Relaxed structures: YLuSi2O7

A uniaxial stress strained YLuSi2O7 along [001]. Positive strain is tensile. Indices refer to the conventional cell of the ordered crystal (C2). The atoms and the rest of the lattice relaxed, so that the only stress is the imposed one.

YLuSi2O7 (C2), relaxed in TPSS (VASP):
{"group": "C2", "cell": {"a": 6.814, "b": 8.892, "c": 4.728, "beta": 101.66}, "sites": [["Lu", "2a", 0, 0.309, 0], ["O", "2b", 0, 0.9866, 0.5], ["O", "4c", 0.1163, 0.5013, 0.2831], ["O", "4c", 0.2303, 0.1529, 0.2237], ["O", "4c", 0.2435, 0.85, 0.2196], ["Si", "4c", 0.2204, 0.9996, 0.413], ["Y", "2a", 0, 0.697, 0]]}

YLuSi2O7 (C2), -1.6% uniaxial strain along [001], relaxed in r2SCAN (VASP):
{"group": "C2", "cell": {"a": 6.855, "b": 8.978, "c": 4.657, "beta": 101.83}, "sites": [["Lu", "2a", 0, 0.3098, 0], ["O", "2b", 0, 0.9874, 0.5], ["O", "4c", 0.1183, 0.5012, 0.2839], ["O", "4c", 0.2288, 0.1511, 0.2221], ["O", "4c", 0.2411, 0.8516, 0.2177], ["Si", "4c", 0.2177, 0.9995, 0.4112], ["Y", "2a", 0, 0.6959, 0]]}

YLuSi2O7 (C2), -1.6% uniaxial strain along [001], relaxed in PBEsol (VASP):
{"group": "C2", "cell": {"a": 6.828, "b": 8.955, "c": 4.663, "beta": 101.82}, "sites": [["Lu", "2a", 0, 0.3094, 0], ["O", "2b", 0, 0.988, 0.5], ["O", "4c", 0.1153, 0.5012, 0.2825], ["O", "4c", 0.2301, 0.1524, 0.2206], ["O", "4c", 0.2415, 0.8502, 0.2166], ["Si", "4c", 0.2194, 0.9996, 0.4107], ["Y", "2a", 0, 0.6959, 0]]}

YLuSi2O7 (C2), -1.6% uniaxial strain along [001], relaxed in TPSS (VASP):
{"group": "C2", "cell": {"a": 6.84, "b": 8.956, "c": 4.653, "beta": 101.62}, "sites": [["Lu", "2a", 0, 0.3092, 0], ["O", "2b", 0, 0.9862, 0.5], ["O", "4c", 0.1163, 0.5013, 0.282], ["O", "4c", 0.2294, 0.1525, 0.2225], ["O", "4c", 0.2428, 0.8504, 0.218], ["Si", "4c", 0.2194, 0.9996, 0.4118], ["Y", "2a", 0, 0.697, 0]]}

YLuSi2O7 (C2), -0.8% uniaxial strain along [001], relaxed in r2SCAN (VASP):
{"group": "C2", "cell": {"a": 6.841, "b": 8.947, "c": 4.695, "beta": 101.86}, "sites": [["Lu", "2a", 0, 0.3097, 0], ["O", "2b", 0, 0.9877, 0.5], ["O", "4c", 0.1183, 0.5012, 0.2844], ["O", "4c", 0.2293, 0.1513, 0.2228], ["O", "4c", 0.2415, 0.8514, 0.2185], ["Si", "4c", 0.2182, 0.9995, 0.4119], ["Y", "2a", 0, 0.6959, 0]]}

YLuSi2O7 (C2), -0.8% uniaxial strain along [001], relaxed in PBEsol (VASP):
{"group": "C2", "cell": {"a": 6.815, "b": 8.923, "c": 4.701, "beta": 101.84}, "sites": [["Lu", "2a", 0, 0.3093, 0], ["O", "2b", 0, 0.9883, 0.5], ["O", "4c", 0.1153, 0.5012, 0.2831], ["O", "4c", 0.2305, 0.1525, 0.2212], ["O", "4c", 0.2419, 0.8499, 0.2174], ["Si", "4c", 0.2199, 0.9996, 0.4114], ["Y", "2a", 0, 0.6958, 0]]}

YLuSi2O7 (C2), -0.8% uniaxial strain along [001], relaxed in TPSS (VASP):
{"group": "C2", "cell": {"a": 6.827, "b": 8.923, "c": 4.691, "beta": 101.63}, "sites": [["Lu", "2a", 0, 0.3091, 0], ["O", "2b", 0, 0.9864, 0.5], ["O", "4c", 0.1163, 0.5013, 0.2825], ["O", "4c", 0.2299, 0.1527, 0.2231], ["O", "4c", 0.2432, 0.8502, 0.2188], ["Si", "4c", 0.2199, 0.9996, 0.4124], ["Y", "2a", 0, 0.697, 0]]}

YLuSi2O7 (C2), +0.8% uniaxial strain along [001], relaxed in r2SCAN (VASP):
{"group": "C2", "cell": {"a": 6.816, "b": 8.884, "c": 4.771, "beta": 101.89}, "sites": [["Lu", "2a", 0, 0.3094, 0], ["O", "2b", 0, 0.988, 0.5], ["O", "4c", 0.1183, 0.5011, 0.2856], ["O", "4c", 0.2301, 0.1517, 0.2243], ["O", "4c", 0.2422, 0.851, 0.2201], ["Si", "4c", 0.2191, 0.9995, 0.4131], ["Y", "2a", 0, 0.6959, 0]]}

YLuSi2O7 (C2), +0.8% uniaxial strain along [001], relaxed in PBEsol (VASP):
{"group": "C2", "cell": {"a": 6.789, "b": 8.863, "c": 4.777, "beta": 101.9}, "sites": [["Lu", "2a", 0, 0.3092, 0], ["O", "2b", 0, 0.9886, 0.5], ["O", "4c", 0.1153, 0.5011, 0.2844], ["O", "4c", 0.2312, 0.1529, 0.2224], ["O", "4c", 0.2425, 0.8496, 0.2188], ["Si", "4c", 0.2208, 0.9996, 0.4124], ["Y", "2a", 0, 0.6958, 0]]}

YLuSi2O7 (C2), +0.8% uniaxial strain along [001], relaxed in TPSS (VASP):
{"group": "C2", "cell": {"a": 6.801, "b": 8.862, "c": 4.766, "beta": 101.69}, "sites": [["Lu", "2a", 0, 0.309, 0], ["O", "2b", 0, 0.9868, 0.5], ["O", "4c", 0.1163, 0.5013, 0.2839], ["O", "4c", 0.2306, 0.153, 0.2242], ["O", "4c", 0.2438, 0.8498, 0.2201], ["Si", "4c", 0.2208, 0.9996, 0.4134], ["Y", "2a", 0, 0.6969, 0]]}

YLuSi2O7 (C2), +1.6% uniaxial strain along [001], relaxed in r2SCAN (VASP):
{"group": "C2", "cell": {"a": 6.803, "b": 8.854, "c": 4.808, "beta": 101.92}, "sites": [["Lu", "2a", 0, 0.3094, 0], ["O", "2b", 0, 0.9882, 0.5], ["O", "4c", 0.1183, 0.5011, 0.2862], ["O", "4c", 0.2304, 0.1518, 0.2249], ["O", "4c", 0.2425, 0.8508, 0.2208], ["Si", "4c", 0.2196, 0.9995, 0.4137], ["Y", "2a", 0, 0.6959, 0]]}

YLuSi2O7 (C2), +1.6% uniaxial strain along [001], relaxed in PBEsol (VASP):
{"group": "C2", "cell": {"a": 6.776, "b": 8.834, "c": 4.815, "beta": 101.94}, "sites": [["Lu", "2a", 0, 0.3092, 0], ["O", "2b", 0, 0.9887, 0.5], ["O", "4c", 0.1153, 0.5011, 0.2851], ["O", "4c", 0.2314, 0.153, 0.2228], ["O", "4c", 0.2427, 0.8494, 0.2194], ["Si", "4c", 0.2212, 0.9996, 0.4129], ["Y", "2a", 0, 0.6957, 0]]}

YLuSi2O7 (C2), +1.6% uniaxial strain along [001], relaxed in TPSS (VASP):
{"group": "C2", "cell": {"a": 6.788, "b": 8.832, "c": 4.804, "beta": 101.72}, "sites": [["Lu", "2a", 0, 0.3089, 0], ["O", "2b", 0, 0.987, 0.5], ["O", "4c", 0.1163, 0.5012, 0.2846], ["O", "4c", 0.2309, 0.1532, 0.2247], ["O", "4c", 0.2441, 0.8496, 0.2208], ["Si", "4c", 0.2213, 0.9996, 0.4139], ["Y", "2a", 0, 0.6969, 0]]}

YLuSi2O7 (C2), +1.6% uniaxial strain along [001], other dimensions held, relaxed in r2SCAN (VASP):
{"group": "C2", "cell": {"a": 6.833, "b": 8.915, "c": 4.808, "beta": 102.05}, "sites": [["Lu", "2a", 0, 0.3101, 0], ["O", "2b", 0, 0.9888, 0.5], ["O", "4c", 0.1187, 0.5009, 0.2872], ["O", "4c", 0.2295, 0.1512, 0.2236], ["O", "4c", 0.2411, 0.8515, 0.2192], ["Si", "4c", 0.2185, 0.9995, 0.4123], ["Y", "2a", 0, 0.6949, 0]]}

YLuSi2O7 (C2), +1.6% uniaxial strain along [001], other dimensions held, relaxed in PBEsol (VASP):
{"group": "C2", "cell": {"a": 6.807, "b": 8.893, "c": 4.815, "beta": 102.05}, "sites": [["Lu", "2a", 0, 0.3098, 0], ["O", "2b", 0, 0.9893, 0.5], ["O", "4c", 0.1158, 0.5009, 0.286], ["O", "4c", 0.2306, 0.1524, 0.2217], ["O", "4c", 0.2414, 0.8501, 0.2178], ["Si", "4c", 0.2201, 0.9996, 0.4116], ["Y", "2a", 0, 0.6948, 0]]}

YLuSi2O7 (C2), +1.6% uniaxial strain along [001], other dimensions held, relaxed in TPSS (VASP):
{"group": "C2", "cell": {"a": 6.819, "b": 8.892, "c": 4.804, "beta": 101.84}, "sites": [["Lu", "2a", 0, 0.3097, 0], ["O", "2b", 0, 0.9873, 0.5], ["O", "4c", 0.1168, 0.5011, 0.2855], ["O", "4c", 0.2299, 0.1525, 0.2235], ["O", "4c", 0.2428, 0.8504, 0.219], ["Si", "4c", 0.2201, 0.9996, 0.4126], ["Y", "2a", 0, 0.6959, 0]]}
